Relaxed structures: CaMgS2

In CaMgS2, a fraction x of the S atoms was replaced by Se. Every composition used one cell of 8 atoms with 4 of these sites, and the atoms and the lattice relaxed.

CaMgS2 (Cmcm), relaxed in revTPSS (VASP):
{"group": "Cmcm", "cell": {"a": 4.069, "b": 15.912, "c": 5.529}, "sites": [["Ca", "4c", 0, 0.1848, 0.75], ["Mg", "4c", 0, 0.4198, 0.75], ["S", "4c", 0, 0.1808, 0.25], ["S", "4c", 0, 0.4281, 0.25]]}

CaMgS2 (Cmcm), relaxed in TM (VASP):
{"group": "Cmcm", "cell": {"a": 4.033, "b": 15.826, "c": 5.499}, "sites": [["Ca", "4c", 0, 0.1847, 0.75], ["Mg", "4c", 0, 0.4195, 0.75], ["S", "4c", 0, 0.1807, 0.25], ["S", "4c", 0, 0.4286, 0.25]]}

Ca2Mg2SeS3 (Amm2), relaxed in PBEsol (VASP):
{"group": "Amm2", "cell": {"a": 5.514, "b": 4.055, "c": 16.066}, "sites": [["Ca", "2a", 0, 0, 0.8104], ["Ca", "2b", 0.5, 0, 0.1841], ["Mg", "2a", 0, 0, 0.5853], ["Mg", "2b", 0.5, 0, 0.4194], ["S", "2a", 0, 0, 0.1819], ["S", "2b", 0.5, 0, 0.5728], ["S", "2b", 0.5, 0, 0.8169], ["Se", "2a", 0, 0, 0.4292]]}

Ca2Mg2SeS3 (Amm2), relaxed in r2SCAN (our DFT code):
{"group": "Amm2", "cell": {"a": 5.566, "b": 4.089, "c": 16.139}, "sites": [["Ca", "2a", 0, 0, 0.8108], ["Ca", "2b", 0.5, 0, 0.1838], ["Mg", "2a", 0, 0, 0.5845], ["Mg", "2b", 0.5, 0, 0.4202], ["S", "2a", 0, 0, 0.1805], ["S", "2b", 0.5, 0, 0.5729], ["S", "2b", 0.5, 0, 0.8181], ["Se", "2a", 0, 0, 0.4292]]}

Ca2Mg2SeS3 (Amm2), relaxed in LDA (our DFT code):
{"group": "Amm2", "cell": {"a": 5.45, "b": 4.001, "c": 15.885}, "sites": [["Ca", "2a", 0, 0, 0.8155], ["Ca", "2b", 0.5, 0, 0.1899], ["Mg", "2a", 0, 0, 0.5809], ["Mg", "2b", 0.5, 0, 0.4145], ["S", "2a", 0, 0, 0.1839], ["S", "2a", 0, 0, 0.4271], ["S", "2b", 0.5, 0, 0.8174], ["Se", "2b", 0.5, 0, 0.5708]]}

CaMgSeS (Amm2), relaxed in PBEsol (VASP):
{"group": "Amm2", "cell": {"a": 5.602, "b": 4.131, "c": 16.174}, "sites": [["Ca", "2a", 0, 0, 0.8145], ["Ca", "2b", 0.5, 0, 0.1826], ["Mg", "2a", 0, 0, 0.5818], ["Mg", "2b", 0.5, 0, 0.4191], ["S", "2b", 0.5, 0, 0.5722], ["S", "2b", 0.5, 0, 0.8186], ["Se", "2a", 0, 0, 0.1827], ["Se", "2a", 0, 0, 0.4284]]}

CaMgSeS (Amm2), relaxed in r2SCAN (our DFT code):
{"group": "Amm2", "cell": {"a": 5.657, "b": 4.162, "c": 16.249}, "sites": [["Ca", "2a", 0, 0, 0.8148], ["Ca", "2b", 0.5, 0, 0.1824], ["Mg", "2a", 0, 0, 0.5812], ["Mg", "2b", 0.5, 0, 0.4199], ["S", "2b", 0.5, 0, 0.5721], ["S", "2b", 0.5, 0, 0.8199], ["Se", "2a", 0, 0, 0.1813], ["Se", "2a", 0, 0, 0.4285]]}

CaMgSeS (Amm2), relaxed in LDA (our DFT code):
{"group": "Amm2", "cell": {"a": 5.534, "b": 4.073, "c": 15.988}, "sites": [["Ca", "2a", 0, 0, 0.8141], ["Ca", "2b", 0.5, 0, 0.1832], ["Mg", "2a", 0, 0, 0.5821], ["Mg", "2b", 0.5, 0, 0.4188], ["S", "2b", 0.5, 0, 0.5723], ["S", "2b", 0.5, 0, 0.8176], ["Se", "2a", 0, 0, 0.1834], ["Se", "2a", 0, 0, 0.4284]]}

CaMgSeS (Amm2), relaxed in revTPSS (VASP):
{"group": "Amm2", "cell": {"a": 5.66, "b": 4.165, "c": 16.288}, "sites": [["Ca", "2a", 0, 0, 0.8142], ["Ca", "2b", 0.5, 0, 0.1831], ["Mg", "2a", 0, 0, 0.5815], ["Mg", "2b", 0.5, 0, 0.4196], ["S", "2b", 0.5, 0, 0.572], ["S", "2b", 0.5, 0, 0.819], ["Se", "2a", 0, 0, 0.182], ["Se", "2a", 0, 0, 0.4286]]}

CaMgSeS (Amm2), relaxed in TM (VASP):
{"group": "Amm2", "cell": {"a": 5.63, "b": 4.128, "c": 16.196}, "sites": [["Ca", "2a", 0, 0, 0.814], ["Ca", "2b", 0.5, 0, 0.1834], ["Mg", "2a", 0, 0, 0.5816], ["Mg", "2b", 0.5, 0, 0.4195], ["S", "2b", 0.5, 0, 0.5716], ["S", "2b", 0.5, 0, 0.819], ["Se", "2a", 0, 0, 0.1818], ["Se", "2a", 0, 0, 0.429]]}

Ca2Mg2Se3S (Amm2), unstable to distortion according to a learned potential, relaxed in PBEsol (VASP):
{"group": "Amm2", "cell": {"a": 5.691, "b": 4.195, "c": 16.265}, "sites": [["Ca", "2a", 0, 0, 0.8213], ["Ca", "2b", 0.5, 0, 0.1848], ["Mg", "2a", 0, 0, 0.577], ["Mg", "2b", 0.5, 0, 0.4179], ["S", "2a", 0, 0, 0.427], ["Se", "2a", 0, 0, 0.1822], ["Se", "2b", 0.5, 0, 0.5712], ["Se", "2b", 0.5, 0, 0.8185]]}

Ca2Mg2Se3S (Amm2), unstable to distortion according to a learned potential, relaxed in r2SCAN (our DFT code):
{"group": "Amm2", "cell": {"a": 5.749, "b": 4.224, "c": 16.342}, "sites": [["Ca", "2a", 0, 0, 0.8155], ["Ca", "2b", 0.5, 0, 0.1785], ["Mg", "2a", 0, 0, 0.5814], ["Mg", "2b", 0.5, 0, 0.4236], ["S", "2b", 0.5, 0, 0.5727], ["Se", "2a", 0, 0, 0.18], ["Se", "2a", 0, 0, 0.429], ["Se", "2b", 0.5, 0, 0.8192]]}

Ca2Mg2Se3S (Amm2), unstable to distortion according to a learned potential, relaxed in LDA (our DFT code):
{"group": "Amm2", "cell": {"a": 5.62, "b": 4.135, "c": 16.076}, "sites": [["Ca", "2a", 0, 0, 0.8147], ["Ca", "2b", 0.5, 0, 0.1793], ["Mg", "2a", 0, 0, 0.5824], ["Mg", "2b", 0.5, 0, 0.4226], ["S", "2b", 0.5, 0, 0.573], ["Se", "2a", 0, 0, 0.1823], ["Se", "2a", 0, 0, 0.4287], ["Se", "2b", 0.5, 0, 0.8169]]}

CaMgSe2 (Cmcm), relaxed in LDA (our DFT code):
{"group": "Cmcm", "cell": {"a": 4.157, "b": 16.325, "c": 5.653}, "sites": [["Ca", "4c", 0, 0.1849, 0.75], ["Mg", "4c", 0, 0.4178, 0.75], ["Se", "4c", 0, 0.1837, 0.25], ["Se", "4c", 0, 0.4282, 0.25]]}

CaMgSe2 (Cmcm), relaxed in revTPSS (VASP):
{"group": "Cmcm", "cell": {"a": 4.251, "b": 16.635, "c": 5.782}, "sites": [["Ca", "4c", 0, 0.1848, 0.75], ["Mg", "4c", 0, 0.4185, 0.75], ["Se", "4c", 0, 0.1823, 0.25], ["Se", "4c", 0, 0.4284, 0.25]]}

CaMgSe2 (Cmcm), relaxed in TM (VASP):
{"group": "Cmcm", "cell": {"a": 4.212, "b": 16.54, "c": 5.753}, "sites": [["Ca", "4c", 0, 0.1857, 0.75], ["Mg", "4c", 0, 0.4187, 0.75], ["Se", "4c", 0, 0.1819, 0.25], ["Se", "4c", 0, 0.4285, 0.25]]}
